Relaxed structures: Ge3Si

In Ge3Si, one Ge atom in 24 (site 1 of 3) was replaced by P, As or In. All runs used one cell of 32 atoms, in which the atoms and the lattice relaxed.

Ge3Si (P-6m2), relaxed in AM05 (VASP):
{"group": "P-6m2", "cell": {"a": 3.972, "c": 13.064}, "sites": [["Ge", "2g", 0, 0, 0.0946], ["Ge", "2i", "2/3", "1/3", 0.1594], ["Ge", "2i", "2/3", "1/3", 0.349], ["Si", "2g", 0, 0, 0.4095]]}

Ge3Si (P-6m2), relaxed in revTPSS (VASP):
{"group": "P-6m2", "cell": {"a": 3.971, "c": 13.075}, "sites": [["Ge", "2g", 0, 0, 0.0946], ["Ge", "2h", "1/3", "2/3", 0.1595], ["Ge", "2h", "1/3", "2/3", 0.349], ["Si", "2g", 0, 0, 0.4096]]}

Ge3Si (P-6m2), relaxed in LDA (CP2K):
{"group": "P-6m2", "cell": {"a": 3.9, "c": 12.863}, "sites": [["Ge", "2g", 0, 0, 0.0943], ["Ge", "2h", "1/3", "2/3", 0.1587], ["Ge", "2h", "1/3", "2/3", 0.3477], ["Si", "2g", 0, 0, 0.4089]]}

P substituting for Ge (site 1 of 3) in Ge3Si (P-6m2), 1 in 24, relaxed in r2SCAN (VASP):
{"group": "P3m1", "cell": {"a": 7.9, "c": 12.969}, "sites": [["Ge", "1a", 0, 0, 0.1597], ["Ge", "1a", 0, 0, 0.3495], ["Ge", "1a", 0, 0, 0.8363], ["Ge", "1b", "1/3", "2/3", 0.097], ["Ge", "1b", "1/3", "2/3", 0.9076], ["Ge", "3d", 0.0024, 0.5012, 0.8405], ["Ge", "3d", 0.0026, 0.5013, 0.6518], ["Ge", "3d", 0.3318, 0.1659, 0.0934], ["Ge", "3d", 0.3341, 0.167, 0.9026], ["Ge", "3d", 0.5007, 0.0013, 0.3502], ["Ge", "3d", 0.5007, 0.0015, 0.1594], ["P", "1a", 0, 0, 0.6491], ["Si", "1b", "1/3", "2/3", 0.4082], ["Si", "1b", "1/3", "2/3", 0.5893], ["Si", "3d", 0.3301, 0.1651, 0.5924], ["Si", "3d", 0.3317, 0.1659, 0.4108]]}

P substituting for Ge (site 1 of 3) in Ge3Si (P-6m2), 1 in 24, relaxed in PBEsol (GPAW):
{"group": "P3m1", "cell": {"a": 7.919, "c": 12.968}, "sites": [["Ge", "1a", 0, 0, 0.1597], ["Ge", "1a", 0, 0, 0.3497], ["Ge", "1a", 0, 0, 0.8359], ["Ge", "1b", "1/3", "2/3", 0.0976], ["Ge", "1b", "1/3", "2/3", 0.9079], ["Ge", "3d", 0.0027, 0.5013, 0.8404], ["Ge", "3d", 0.0029, 0.5015, 0.6515], ["Ge", "3d", 0.3316, 0.1658, 0.0934], ["Ge", "3d", 0.334, 0.167, 0.9023], ["Ge", "3d", 0.5008, 0.0016, 0.3505], ["Ge", "3d", 0.5009, 0.0018, 0.1595], ["P", "1a", 0, 0, 0.6486], ["Si", "1b", "1/3", "2/3", 0.4078], ["Si", "1b", "1/3", "2/3", 0.5889], ["Si", "3d", 0.3294, 0.1647, 0.5927], ["Si", "3d", 0.3315, 0.1658, 0.411]]}

P substituting for Ge (site 1 of 3) in Ge3Si (P-6m2), 1 in 24, relaxed in AM05 (VASP):
{"group": "P3m1", "cell": {"a": 7.938, "c": 12.992}, "sites": [["Ge", "1a", 0, 0, 0.1599], ["Ge", "1a", 0, 0, 0.35], ["Ge", "1a", 0, 0, 0.8357], ["Ge", "1b", "1/3", "2/3", 0.0976], ["Ge", "1b", "1/3", "2/3", 0.9077], ["Ge", "3d", 0.0026, 0.5013, 0.8402], ["Ge", "3d", 0.0029, 0.5014, 0.651], ["Ge", "3d", 0.3317, 0.1659, 0.0935], ["Ge", "3d", 0.3342, 0.1671, 0.9022], ["Ge", "3d", 0.5008, 0.0015, 0.351], ["Ge", "3d", 0.5009, 0.0017, 0.1597], ["P", "1a", 0, 0, 0.6482], ["Si", "1b", "1/3", "2/3", 0.4081], ["Si", "1b", "1/3", "2/3", 0.5889], ["Si", "3d", 0.3289, 0.1644, 0.5925], ["Si", "3d", 0.3315, 0.1657, 0.4112]]}

P substituting for Ge (site 1 of 3) in Ge3Si (P-6m2), 1 in 24, relaxed in LDA (CP2K):
{"group": "P3m1", "cell": {"a": 7.798, "c": 12.797}, "sites": [["Ge", "1a", 0, 0, 0.1594], ["Ge", "1a", 0, 0, 0.349], ["Ge", "1a", 0, 0, 0.8372], ["Ge", "1b", "1/3", "2/3", 0.0968], ["Ge", "1b", "1/3", "2/3", 0.9076], ["Ge", "3d", 0.0023, 0.5011, 0.8409], ["Ge", "3d", 0.0028, 0.5014, 0.6525], ["Ge", "3d", 0.3317, 0.1659, 0.0935], ["Ge", "3d", 0.3341, 0.1671, 0.9027], ["Ge", "3d", 0.5006, 0.0013, 0.3495], ["Ge", "3d", 0.5007, 0.0014, 0.159], ["P", "1a", 0, 0, 0.6496], ["Si", "1b", "1/3", "2/3", 0.4077], ["Si", "1b", "1/3", "2/3", 0.5896], ["Si", "3d", 0.3311, 0.1655, 0.5927], ["Si", "3d", 0.3319, 0.1659, 0.4103]]}

As substituting for Ge (site 1 of 3) in Ge3Si (P-6m2), 1 in 24, relaxed in r2SCAN (VASP):
{"group": "P3m1", "cell": {"a": 7.923, "c": 13.017}, "sites": [["As", "1a", 0, 0, 0.6495], ["Ge", "1a", 0, 0, 0.1603], ["Ge", "1a", 0, 0, 0.3502], ["Ge", "1a", 0, 0, 0.8426], ["Ge", "1b", "1/3", "2/3", 0.0957], ["Ge", "1b", "1/3", "2/3", 0.9065], ["Ge", "3d", 0.0013, 0.5007, 0.8409], ["Ge", "3d", 0.0024, 0.5012, 0.6522], ["Ge", "3d", 0.3325, 0.1662, 0.0948], ["Ge", "3d", 0.3352, 0.1676, 0.9046], ["Ge", "3d", 0.5, 0.0001, 0.3489], ["Ge", "3d", 0.5002, 0.0004, 0.1592], ["Si", "1b", "1/3", "2/3", 0.4081], ["Si", "1b", "1/3", "2/3", 0.5894], ["Si", "3d", 0.3342, 0.1671, 0.4091], ["Si", "3d", 0.3411, 0.1705, 0.5896]]}

As substituting for Ge (site 1 of 3) in Ge3Si (P-6m2), 1 in 24, relaxed in PBEsol (GPAW):
{"group": "P3m1", "cell": {"a": 7.941, "c": 13.017}, "sites": [["As", "1a", 0, 0, 0.649], ["Ge", "1a", 0, 0, 0.1604], ["Ge", "1a", 0, 0, 0.3505], ["Ge", "1a", 0, 0, 0.8422], ["Ge", "1b", "1/3", "2/3", 0.0964], ["Ge", "1b", "1/3", "2/3", 0.9069], ["Ge", "3d", 0.0016, 0.5008, 0.8409], ["Ge", "3d", 0.0027, 0.5014, 0.652], ["Ge", "3d", 0.3323, 0.1661, 0.0948], ["Ge", "3d", 0.3351, 0.1676, 0.9043], ["Ge", "3d", 0.5001, 0.0002, 0.3492], ["Ge", "3d", 0.5003, 0.0007, 0.1593], ["Si", "1b", "1/3", "2/3", 0.4078], ["Si", "1b", "1/3", "2/3", 0.589], ["Si", "3d", 0.334, 0.167, 0.4091], ["Si", "3d", 0.3407, 0.1704, 0.5897]]}

As substituting for Ge (site 1 of 3) in Ge3Si (P-6m2), 1 in 24, relaxed in AM05 (VASP):
{"group": "P3m1", "cell": {"a": 7.96, "c": 13.043}, "sites": [["As", "1a", 0, 0, 0.6485], ["Ge", "1a", 0, 0, 0.1606], ["Ge", "1a", 0, 0, 0.3508], ["Ge", "1a", 0, 0, 0.842], ["Ge", "1b", "1/3", "2/3", 0.0964], ["Ge", "1b", "1/3", "2/3", 0.9067], ["Ge", "3d", 0.0016, 0.5008, 0.8406], ["Ge", "3d", 0.0027, 0.5013, 0.6514], ["Ge", "3d", 0.3324, 0.1662, 0.095], ["Ge", "3d", 0.3352, 0.1676, 0.9042], ["Ge", "3d", 0.5001, 0.0002, 0.3497], ["Ge", "3d", 0.5003, 0.0006, 0.1595], ["Si", "1b", "1/3", "2/3", 0.4081], ["Si", "1b", "1/3", "2/3", 0.5889], ["Si", "3d", 0.334, 0.167, 0.4093], ["Si", "3d", 0.3404, 0.1702, 0.5895]]}

As substituting for Ge (site 1 of 3) in Ge3Si (P-6m2), 1 in 24, relaxed in LDA (CP2K):
{"group": "P3m1", "cell": {"a": 7.821, "c": 12.841}, "sites": [["As", "1a", 0, 0, 0.6497], ["Ge", "1a", 0, 0, 0.16], ["Ge", "1a", 0, 0, 0.3499], ["Ge", "1a", 0, 0, 0.843], ["Ge", "1b", "1/3", "2/3", 0.0957], ["Ge", "1b", "1/3", "2/3", 0.9065], ["Ge", "3d", 0.0013, 0.5006, 0.8414], ["Ge", "3d", 0.0026, 0.5013, 0.6529], ["Ge", "3d", 0.3324, 0.1662, 0.0949], ["Ge", "3d", 0.3351, 0.1675, 0.9047], ["Ge", "3d", 0.5, 0, 0.3483], ["Ge", "3d", 0.5002, 0.0003, 0.1587], ["Si", "1b", "1/3", "2/3", 0.4076], ["Si", "1b", "1/3", "2/3", 0.5896], ["Si", "3d", 0.3343, 0.1672, 0.4085], ["Si", "3d", 0.3423, 0.1711, 0.5898]]}

In substituting for Ge (site 1 of 3) in Ge3Si (P-6m2), 1 in 24, relaxed in r2SCAN (VASP):
{"group": "P3m1", "cell": {"a": 7.93, "c": 13.146}, "sites": [["Ge", "1a", 0, 0, 0.1605], ["Ge", "1a", 0, 0, 0.3491], ["Ge", "1a", 0, 0, 0.8482], ["Ge", "1b", "1/3", "2/3", 0.0912], ["Ge", "1b", "1/3", "2/3", 0.9031], ["Ge", "3d", 0.0021, 0.5011, 0.3466], ["Ge", "3d", 0.0024, 0.5012, 0.1596], ["Ge", "3d", 0.3338, 0.1669, 0.9094], ["Ge", "3d", 0.3354, 0.1677, 0.096], ["Ge", "3d", 0.5011, 0.0023, 0.8404], ["Ge", "3d", 0.5012, 0.0024, 0.6516], ["In", "1a", 0, 0, 0.6537], ["Si", "1b", "1/3", "2/3", 0.4106], ["Si", "1b", "1/3", "2/3", 0.5914], ["Si", "3d", 0.3373, 0.1686, 0.4078], ["Si", "3d", 0.346, 0.173, 0.586]]}

In substituting for Ge (site 1 of 3) in Ge3Si (P-6m2), 1 in 24, relaxed in PBEsol (GPAW):
{"group": "P3m1", "cell": {"a": 7.942, "c": 13.148}, "sites": [["Ge", "1a", 0, 0, 0.1605], ["Ge", "1a", 0, 0, 0.3492], ["Ge", "1a", 0, 0, 0.8476], ["Ge", "1b", "1/3", "2/3", 0.0908], ["Ge", "1b", "1/3", "2/3", 0.9027], ["Ge", "3d", 0.0023, 0.5012, 0.347], ["Ge", "3d", 0.0027, 0.5014, 0.1599], ["Ge", "3d", 0.334, 0.167, 0.9092], ["Ge", "3d", 0.3355, 0.1678, 0.096], ["Ge", "3d", 0.5012, 0.0024, 0.8399], ["Ge", "3d", 0.5013, 0.0027, 0.6511], ["In", "1a", 0, 0, 0.6535], ["Si", "1b", "1/3", "2/3", 0.4112], ["Si", "1b", "1/3", "2/3", 0.5918], ["Si", "3d", 0.337, 0.1685, 0.408], ["Si", "3d", 0.3443, 0.1721, 0.5863]]}

In substituting for Ge (site 1 of 3) in Ge3Si (P-6m2), 1 in 24, relaxed in AM05 (VASP):
{"group": "P3m1", "cell": {"a": 7.963, "c": 13.174}, "sites": [["Ge", "1a", 0, 0, 0.1608], ["Ge", "1a", 0, 0, 0.3498], ["Ge", "1a", 0, 0, 0.8472], ["Ge", "1b", "1/3", "2/3", 0.0911], ["Ge", "1b", "1/3", "2/3", 0.9028], ["Ge", "3d", 0.0021, 0.5011, 0.3475], ["Ge", "3d", 0.0026, 0.5013, 0.1602], ["Ge", "3d", 0.3338, 0.1669, 0.909], ["Ge", "3d", 0.3354, 0.1677, 0.0961], ["Ge", "3d", 0.5012, 0.0023, 0.8397], ["Ge", "3d", 0.5014, 0.0027, 0.6505], ["In", "1a", 0, 0, 0.6526], ["Si", "1b", "1/3", "2/3", 0.4112], ["Si", "1b", "1/3", "2/3", 0.5915], ["Si", "3d", 0.337, 0.1685, 0.4083], ["Si", "3d", 0.3444, 0.1722, 0.5863]]}

In substituting for Ge (site 1 of 3) in Ge3Si (P-6m2), 1 in 24, relaxed in revTPSS (VASP):
{"group": "P3m1", "cell": {"a": 7.963, "c": 13.185}, "sites": [["Ge", "1a", 0, 0, 0.1608], ["Ge", "1a", 0, 0, 0.3498], ["Ge", "1a", 0, 0, 0.848], ["Ge", "1b", "1/3", "2/3", 0.0905], ["Ge", "1b", "1/3", "2/3", 0.9023], ["Ge", "3d", 0.0026, 0.5013, 0.3474], ["Ge", "3d", 0.0031, 0.5015, 0.1602], ["Ge", "3d", 0.3342, 0.1671, 0.9093], ["Ge", "3d", 0.3357, 0.1679, 0.0963], ["Ge", "3d", 0.5013, 0.0026, 0.8396], ["Ge", "3d", 0.5014, 0.0029, 0.6506], ["In", "1a", 0, 0, 0.6534], ["Si", "1b", "1/3", "2/3", 0.4117], ["Si", "1b", "1/3", "2/3", 0.5917], ["Si", "3d", 0.3372, 0.1686, 0.4081], ["Si", "3d", 0.345, 0.1725, 0.5858]]}

In substituting for Ge (site 1 of 3) in Ge3Si (P-6m2), 1 in 24, relaxed in LDA (CP2K):
{"group": "P3m1", "cell": {"a": 7.826, "c": 12.971}, "sites": [["Ge", "1a", 0, 0, 0.16], ["Ge", "1a", 0, 0, 0.3485], ["Ge", "1a", 0, 0, 0.8493], ["Ge", "1b", "1/3", "2/3", 0.0911], ["Ge", "1b", "1/3", "2/3", 0.9032], ["Ge", "3d", 0.0023, 0.5012, 0.3458], ["Ge", "3d", 0.0025, 0.5013, 0.1591], ["Ge", "3d", 0.3341, 0.1671, 0.9095], ["Ge", "3d", 0.3355, 0.1678, 0.096], ["Ge", "3d", 0.5011, 0.0021, 0.8409], ["Ge", "3d", 0.5011, 0.0022, 0.6523], ["In", "1a", 0, 0, 0.6548], ["Si", "1b", "1/3", "2/3", 0.4104], ["Si", "1b", "1/3", "2/3", 0.5918], ["Si", "3d", 0.3373, 0.1687, 0.4072], ["Si", "3d", 0.3461, 0.1731, 0.5861]]}
